Relaxed structures: TlAlI4

One point defect at a time was put into TlAlI4: I vacancy (site 2 of 4); Al-on-Tl antisite; Cu interstitial. The perfect cell has 24 atoms. Its lattice was held, and the atoms relaxed.

TlAlI4 (P21/c), relaxed in r2SCAN:
{"group": "P2_1/c", "cell": {"a": 8.176, "b": 8.076, "c": 16.301, "beta": 95.68}, "sites": [["Al", "4e", 0.2519, 0.1371, 0.8596], ["I", "4e", 0.0737, 0.1033, 0.7229], ["I", "4e", 0.0762, 0.2416, 0.4662], ["I", "4e", 0.3574, 0.6456, 0.4109], ["I", "4e", 0.4863, 0.1638, 0.337], ["Tl", "4e", 0.2453, 0.0167, 0.1387]]}

A neutral I vacancy (site 2 of 4) in TlAlI4 (P21/c), 24-atom cell, spin-polarized, relaxed in r2SCAN:
23
Lattice="0 -8.0763 0 -8.1761 0 0.0227 1.5685 0 -16.2259" pbc="T T T"
I 0.923 -5.809 -15.668
I -1.356 -1.084 -14.787
Tl -4.688 -7.979 -14.167
Al -0.594 -6.886 -13.914
I -2.568 -5.312 -13.469
I 0.735 -7.189 -11.768
I -3.498 -1.591 -11.131
Al -5.443 -3.202 -10.449
Tl -1.165 -4.086 -10.136
I -4.359 -5.339 -9.414
I -6.742 -1.968 -8.55
I 0.069 -6.181 -7.553
I -2.29 -2.898 -6.676
Tl -5.616 -3.963 -5.928
Al -1.503 -5.174 -5.807
I -3.436 -6.786 -5.378
I -7.116 -0.836 -4.448
I -0.235 -4.855 -3.616
I -3.878 -2.666 -2.615
Tl -1.737 -7.905 -2.181
Al -5.854 -1.095 -2.249
I -5.105 -6.874 -1.395
I -7.446 -2.079 -0.504

A neutral I vacancy (site 2 of 4) in TlAlI4 (P21/c), 24-atom cell, spin-polarized, relaxed in PBEsol:
23
Lattice="0 -7.8615 0 -7.9523 0 0.0126 1.5066 0 -15.8329" pbc="T T T"
I 0.897 -5.61 -15.339
I -1.345 -1.121 -14.467
Tl -4.571 -7.716 -13.91
Al -0.563 -6.732 -13.568
I -2.499 -5.155 -13.034
I 0.827 -7.053 -11.469
I -3.62 -1.772 -11.116
Al -5.49 -3.291 -10.115
Tl -1.099 -3.92 -9.904
I -4.227 -5.299 -9.056
I -6.555 -1.839 -8.236
I 0.104 -5.987 -7.422
I -2.269 -2.733 -6.554
Al -1.473 -4.995 -5.678
Tl -5.453 -3.856 -5.744
I -3.364 -6.641 -5.213
I -6.938 -0.75 -4.405
I -0.209 -4.659 -3.49
I -3.717 -2.606 -2.595
Tl -1.666 -7.661 -2.153
Al -5.679 -1.027 -2.212
I -4.928 -6.604 -1.336
I -7.283 -2.02 -0.491

A neutral I vacancy (site 2 of 4) in TlAlI4 (P21/c), 24-atom cell, spin-polarized, relaxed in HSE06:
23
Lattice="0 -8.3477 0 -8.3149 0 -0.0207 1.5085 0 -16.4094" pbc="T T T"
I 0.878 -6.044 -15.896
I -1.4 -1.006 -14.91
Tl -4.755 -8.141 -14.467
Al -0.573 -7.093 -14.075
I -2.537 -5.542 -13.569
I 0.838 -7.383 -11.993
I -3.815 -1.886 -11.457
Al -5.734 -3.407 -10.577
Tl -1.356 -4.148 -10.157
I -4.566 -5.454 -9.452
I -6.957 -2.077 -8.697
I -0.032 -6.344 -7.648
I -2.366 -3.076 -6.71
Tl -5.748 -4.173 -6.169
Al -1.562 -5.351 -5.864
I -3.506 -6.933 -5.435
I -7.219 -0.885 -4.478
I -0.254 -5.049 -3.71
I -3.964 -2.656 -2.605
Al -5.959 -1.117 -2.287
Tl -1.778 -8.186 -2.197
I -5.187 -7.167 -1.458
I -7.559 -2.058 -0.534

A neutral Al-on-Tl antisite in TlAlI4 (P21/c), 24-atom cell, relaxed in r2SCAN:
24
Lattice="0 -8.0763 0 -8.1761 0 0.0227 1.5685 0 -16.2259" pbc="T T T"
I 0.854 -6.029 -15.691
I -1.489 -1.232 -14.723
Tl -4.823 -0.164 -14.03
Al -0.714 -7.013 -13.926
I -2.673 -5.413 -13.537
I -6.318 -3.214 -12.566
I 0.564 -7.246 -11.728
I -3.161 -1.287 -10.712
Tl -0.994 -4.165 -10.431
Al -5.108 -2.893 -10.339
I -4.321 -5.162 -9.46
I -6.714 -1.938 -8.598
I -0.008 -6.087 -7.6
I -2.354 -2.785 -6.584
Al -5.278 -3.851 -6.008
Al -1.508 -5.094 -5.804
I -3.563 -6.589 -5.435
I -7.12 -0.852 -4.5
I -0.252 -4.889 -3.615
I -3.964 -2.775 -2.635
Tl -1.777 -7.975 -2.287
Al -5.912 -1.162 -2.28
I -5.117 -6.975 -1.393
I -7.543 -2.126 -0.556

A neutral Al-on-Tl antisite in TlAlI4 (P21/c), 24-atom cell, relaxed in PBEsol:
24
Lattice="0 -7.8615 0 -7.9523 0 0.0126 1.5066 0 -15.8329" pbc="T T T"
I 0.856 -5.862 -15.357
I -1.485 -1.264 -14.402
Tl -4.715 -0.169 -13.682
Al -0.713 -6.837 -13.595
I -2.661 -5.234 -13.188
I -6.195 -3.155 -12.3
I 0.561 -7.073 -11.399
I -3.06 -1.202 -10.487
Tl -0.989 -4.045 -10.166
Al -4.983 -2.822 -10.08
I -4.195 -5.072 -9.176
I -6.593 -1.871 -8.343
I 0.104 -5.882 -7.428
I -2.329 -2.637 -6.46
Al -5.318 -3.711 -5.797
Al -1.467 -4.915 -5.673
I -3.474 -6.446 -5.263
I -6.905 -0.842 -4.485
I -0.14 -4.734 -3.516
I -3.823 -2.79 -2.626
Tl -1.729 -7.759 -2.297
Al -5.742 -1.16 -2.24
I -4.95 -6.769 -1.341
I -7.405 -2.087 -0.539

A neutral Cu interstitial in TlAlI4 (P21/c), 24-atom cell, spin-polarized, relaxed in r2SCAN:
25
Lattice="0 -8.0763 0 -8.1761 0 0.0227 1.5685 0 -16.2259" pbc="T T T"
I 0.875 -6.028 -15.653
I -1.595 -1.177 -14.847
Al -0.778 -6.997 -13.967
Tl -4.89 -0.128 -13.891
I -2.71 -5.363 -13.633
I -6.367 -3.261 -12.648
I 0.427 -7.314 -11.737
I -3.175 -1.357 -10.798
Tl -1.004 -4.21 -10.392
Al -5.109 -2.989 -10.443
I -4.298 -5.26 -9.615
I -6.732 -2.024 -8.716
I 0.078 -6.33 -7.727
I -2.313 -2.809 -6.723
Tl -5.858 -4.17 -6.137
Al -1.24 -5.088 -5.867
I -3.22 -6.722 -5.477
Cu -0.079 -3.056 -5.207
I -7.376 -0.752 -4.452
I -0.473 -4.889 -3.268
I -4.127 -2.722 -2.769
Tl -2.003 -7.93 -2.198
Al -6.022 -1.128 -2.244
I -5.248 -6.884 -1.539
I -7.583 -2.072 -0.478

A neutral Cu interstitial in TlAlI4 (P21/c), 24-atom cell, spin-polarized, relaxed in HSE06:
25
Lattice="0 -8.3477 0 -8.3149 0 -0.0207 1.5085 0 -16.4094" pbc="T T T"
I 0.796 -6.294 -15.807
I -1.712 -1.129 -15.005
Al -0.871 -7.238 -14.13
Tl -5.044 -0.147 -14.099
I -2.812 -5.626 -13.812
I -6.506 -3.351 -12.806
I 0.331 -7.541 -11.903
I -3.304 -1.488 -10.942
Al -5.249 -3.093 -10.609
Tl -1.079 -4.369 -10.511
I -4.417 -5.352 -9.784
I -6.887 -2.152 -8.89
I 0.101 -6.473 -7.758
I -2.316 -3.012 -6.767
Tl -5.985 -4.319 -6.307
Al -1.232 -5.252 -5.901
I -3.213 -6.883 -5.562
Cu -0.067 -3.151 -5.232
I -7.553 -0.819 -4.503
I -0.497 -5.076 -3.334
I -4.264 -2.714 -2.803
Tl -2.122 -8.121 -2.283
Al -6.19 -1.164 -2.308
I -5.415 -7.191 -1.627
I -7.755 -2.088 -0.546
